Relaxed structures: CoPd2Ni

In CoPd2Ni, every Ni atom was replaced by Fe or Pt. Each began in the structure of CoPd2Ni, and the atoms and the lattice relaxed within its symmetry.

CoPd2Pt (P2/m), held on the lattice of CoPd2Ni, spin-polarized, relaxed in PBEsol (VASP):
{"group": "P2/m", "cell": {"a": 4.47, "b": 2.641, "c": 4.597, "beta": 110.27}, "sites": [["Co", "1e", 0.5, 0.5, 0], ["Pd", "1a", 0, 0, 0], ["Pd", "1f", 0, 0.5, 0.5], ["Pt", "1g", 0.5, 0, 0.5]]}
